Relaxed structures: K2NaInBr4

One point defect at a time was put into K2NaInBr4: Na vacancy; K vacancy (site 2 of 2); O interstitial. The perfect cell has 32 atoms. Its lattice was held, and the atoms relaxed.

K2NaInBr4 (P2/m), relaxed in r2SCAN:
{"group": "P2/m", "cell": {"a": 7.867, "b": 4.569, "c": 8.024, "beta": 109.23}, "sites": [["Br", "2m", 0.2659, 0, 0.7687], ["Br", "2n", 0.2575, 0.5, 0.2354], ["In", "1g", 0.5, 0, 0.5], ["K", "1a", 0, 0, 0], ["K", "1f", 0, 0.5, 0.5], ["Na", "1e", 0.5, 0.5, 0]]}

K2NaInBr4 (P2/m), relaxed in PBEsol:
{"group": "P2/m", "cell": {"a": 7.798, "b": 4.525, "c": 7.919, "beta": 109.3}, "sites": [["Br", "2m", 0.2664, 0, 0.7674], ["Br", "2n", 0.2587, 0.5, 0.2381], ["In", "1g", 0.5, 0, 0.5], ["K", "1a", 0, 0, 0], ["K", "1f", 0, 0.5, 0.5], ["Na", "1e", 0.5, 0.5, 0]]}

K2NaInBr4 (P2/m), relaxed in r2SCAN+D3(BJ):
{"group": "P2/m", "cell": {"a": 7.786, "b": 4.523, "c": 7.967, "beta": 109.19}, "sites": [["Br", "2m", 0.2662, 0, 0.7693], ["Br", "2n", 0.2575, 0.5, 0.2349], ["In", "1g", 0.5, 0, 0.5], ["K", "1a", 0, 0, 0], ["K", "1f", 0, 0.5, 0.5], ["Na", "1e", 0.5, 0.5, 0]]}

A neutral Na vacancy in K2NaInBr4 (P2/m), 32-atom cell, spin-polarized, relaxed in r2SCAN:
{"group": "C2/m", "cell": {"a": 15.734, "b": 18.274, "c": 9.203, "beta": 124.59}, "sites": [["Br", "4i", 0.2453, 0.5, 0.2566], ["Br", "4i", 0.2491, 0.5, 0.7311], ["Br", "8j", 0.0056, 0.3791, 0.7778], ["Br", "8j", 0.0111, 0.1369, 0.2612], ["Br", "8j", 0.2379, 0.2504, 0.2336], ["In", "8j", 0.245, 0.1269, 0.4906], ["K", "2c", 0, 0, 0.5], ["K", "2d", 0, 0.5, 0.5], ["K", "4h", 0, 0.2611, 0.5], ["K", "8j", 0.2404, 0.1213, 0.9937], ["Na", "2b", 0, 0.5, 0], ["Na", "4g", 0, 0.2535, 0]]}

A neutral Na vacancy in K2NaInBr4 (P2/m), 32-atom cell, spin-polarized, relaxed in PBEsol:
{"group": "C2/m", "cell": {"a": 15.596, "b": 18.101, "c": 9.094, "beta": 124.73}, "sites": [["Br", "4i", 0.2442, 0.5, 0.2557], ["Br", "4i", 0.248, 0.5, 0.7287], ["Br", "8j", 0.0029, 0.3785, 0.7749], ["Br", "8j", 0.0111, 0.1365, 0.2615], ["Br", "8j", 0.2386, 0.2504, 0.2374], ["In", "8j", 0.2469, 0.1268, 0.4943], ["K", "2c", 0, 0, 0.5], ["K", "2d", 0, 0.5, 0.5], ["K", "4h", 0, 0.26, 0.5], ["K", "8j", 0.2411, 0.1216, 0.995], ["Na", "2b", 0, 0.5, 0], ["Na", "4g", 0, 0.2513, 0]]}

A neutral Na vacancy in K2NaInBr4 (P2/m), 32-atom cell, spin-polarized, relaxed in r2SCAN+D3(BJ):
{"group": "C2/m", "cell": {"a": 15.572, "b": 18.092, "c": 9.128, "beta": 124.48}, "sites": [["Br", "4i", 0.2442, 0.5, 0.2559], ["Br", "4i", 0.2494, 0, 0.2669], ["Br", "8j", 0.0061, 0.379, 0.7786], ["Br", "8j", 0.0112, 0.1363, 0.2598], ["Br", "8j", 0.2381, 0.2508, 0.2324], ["In", "8j", 0.2465, 0.1273, 0.4921], ["K", "2c", 0, 0, 0.5], ["K", "2d", 0, 0.5, 0.5], ["K", "4h", 0, 0.2608, 0.5], ["K", "8j", 0.2399, 0.1207, 0.9937], ["Na", "2b", 0, 0.5, 0], ["Na", "4g", 0, 0.2528, 0]]}

A neutral K vacancy (site 2 of 2) in K2NaInBr4 (P2/m), 32-atom cell, spin-polarized, relaxed in r2SCAN:
{"group": "C2/m", "cell": {"a": 15.734, "b": 18.274, "c": 9.203, "beta": 124.59}, "sites": [["Br", "4i", 0.2283, 0, 0.2411], ["Br", "4i", 0.2383, 0.5, 0.2427], ["Br", "8j", 0.0021, 0.1251, 0.767], ["Br", "8j", 0.0084, 0.3689, 0.2286], ["Br", "8j", 0.2421, 0.2498, 0.2422], ["In", "8j", 0.2445, 0.3756, 0.4974], ["K", "2c", 0, 0, 0.5], ["K", "4h", 0, 0.2529, 0.5], ["K", "8j", 0.2429, 0.3776, 0.9881], ["Na", "2a", 0, 0, 0], ["Na", "2b", 0, 0.5, 0], ["Na", "4g", 0, 0.2468, 0]]}

A neutral K vacancy (site 2 of 2) in K2NaInBr4 (P2/m), 32-atom cell, spin-polarized, relaxed in PBEsol:
{"group": "C2/m", "cell": {"a": 15.596, "b": 18.101, "c": 9.094, "beta": 124.73}, "sites": [["Br", "4i", 0.2278, 0, 0.2401], ["Br", "4i", 0.2394, 0.5, 0.2436], ["Br", "8j", 0.0005, 0.1255, 0.7645], ["Br", "8j", 0.0093, 0.3689, 0.2293], ["Br", "8j", 0.243, 0.2497, 0.247], ["In", "8j", 0.2464, 0.3759, 0.4987], ["K", "2c", 0, 0, 0.5], ["K", "4h", 0, 0.2538, 0.5], ["K", "8j", 0.2427, 0.3771, 0.9879], ["Na", "2a", 0, 0, 0], ["Na", "2b", 0, 0.5, 0], ["Na", "4g", 0, 0.2471, 0]]}

A neutral K vacancy (site 2 of 2) in K2NaInBr4 (P2/m), 32-atom cell, spin-polarized, relaxed in r2SCAN+D3(BJ):
{"group": "C2/m", "cell": {"a": 15.572, "b": 18.092, "c": 9.128, "beta": 124.48}, "sites": [["Br", "4i", 0.2293, 0, 0.2421], ["Br", "4i", 0.2389, 0.5, 0.2438], ["Br", "8j", 0.0025, 0.1253, 0.768], ["Br", "8j", 0.0079, 0.3702, 0.2292], ["Br", "8j", 0.2414, 0.2502, 0.24], ["In", "8j", 0.2451, 0.3753, 0.498], ["K", "2c", 0, 0, 0.5], ["K", "4h", 0, 0.2533, 0.5], ["K", "8j", 0.2428, 0.378, 0.9878], ["Na", "2a", 0, 0, 0], ["Na", "2b", 0, 0.5, 0], ["Na", "4g", 0, 0.2474, 0]]}

A neutral O interstitial in K2NaInBr4 (P2/m), 32-atom cell, relaxed in r2SCAN:
33
Lattice="5.2285 0 7.5736 -7.8669 9.1372 0.0042 -7.8669 -9.1372 0.0042" pbc="T T T"
Na -4.061 -2.181 0.188
Na -4.061 2.181 0.188
K -8.042 0 0.32
K 0.33 0 0.585
Br -6.203 -6.354 1.555
Br -10.491 -4.743 1.589
Br -10.491 4.743 1.589
Br -6.203 6.354 1.555
Br -2.724 0 1.811
Br -6.646 -2.434 1.859
Br -6.646 2.434 1.859
Br -11.084 0 2.226
O 0.796 0 3.169
In -5.151 -4.442 3.599
In -5.151 4.442 3.599
K -0.853 -1.943 3.734
K -0.853 1.943 3.734
K -9.292 -2.411 3.786
K -9.292 2.411 3.786
In -5.301 0 3.872
In 2.545 0 3.958
Br -4.308 -7.255 5.563
Br -7.799 -4.673 5.622
Br -7.799 4.673 5.622
Br -4.308 7.255 5.563
Br -7.949 0 5.777
Br -4.155 -2.055 5.91
Br -4.155 2.055 5.91
Br -0.064 0 6.369
K -2.713 -4.519 7.273
Na -6.631 -2.56 7.343
Na -6.631 2.56 7.343
K -2.713 4.519 7.273

A neutral O interstitial in K2NaInBr4 (P2/m), 32-atom cell, relaxed in PBEsol:
33
Lattice="5.1841 0 7.472 -7.7981 9.0503 0.0028 -7.7981 -9.0503 0.0028" pbc="T T T"
Na -4.026 -2.196 0.186
Na -4.026 2.196 0.186
K -7.956 0 0.254
K 0.301 0 0.536
Br -6.138 -6.306 1.551
Br -10.394 -4.677 1.617
Br -10.394 4.677 1.617
Br -6.138 6.306 1.551
Br -2.723 0 1.784
Br -6.586 -2.37 1.861
Br -6.586 2.37 1.861
Br -11.005 0 2.158
O 0.713 0 3.085
In -5.115 -4.403 3.603
In -5.115 4.403 3.603
K -0.879 -1.944 3.683
K -0.879 1.944 3.683
K -9.204 -2.369 3.75
In -5.253 0 3.758
K -9.204 2.369 3.75
In 2.472 0 3.859
Br -4.291 -7.172 5.442
Br -4.291 7.172 5.442
Br -7.712 -4.623 5.561
Br -7.712 4.623 5.561
Br -7.85 0 5.691
Br -4.083 -2.066 5.776
Br -4.083 2.066 5.776
Br -0.025 0 6.266
K -2.666 -4.459 7.225
K -2.666 4.459 7.225
Na -6.547 -2.491 7.256
Na -6.547 2.491 7.256

A neutral O interstitial in K2NaInBr4 (P2/m), 32-atom cell, relaxed in r2SCAN+D3(BJ):
33
Lattice="5.1727 0 7.5204 -7.7858 9.0462 0.0062 -7.7858 -9.0462 0.0062" pbc="T T T"
Na -4.031 -2.194 0.161
Na -4.031 2.194 0.161
K -7.967 0 0.349
K 0.277 0 0.566
Br -6.127 -6.31 1.561
Br -10.359 -4.69 1.585
Br -10.359 4.69 1.585
Br -6.127 6.31 1.561
Br -6.576 -2.433 1.842
Br -2.74 0 1.791
Br -6.576 2.433 1.842
Br -10.969 0 2.199
O 0.734 0 3.143
In -5.071 -4.405 3.596
In -5.071 4.405 3.596
K -0.907 -1.942 3.714
K -0.907 1.942 3.714
K -9.194 -2.387 3.77
In -5.259 0 3.808
K -9.194 2.387 3.77
In 2.482 0 3.929
Br -4.259 -7.185 5.548
Br -4.259 7.185 5.548
Br -7.688 -4.626 5.598
Br -7.688 4.626 5.598
Br -4.07 -2.027 5.845
Br -7.872 0 5.768
Br -4.07 2.027 5.845
Br -0.074 0 6.317
K -2.68 -4.506 7.202
K -2.68 4.506 7.202
Na -6.542 -2.485 7.303
Na -6.542 2.485 7.303
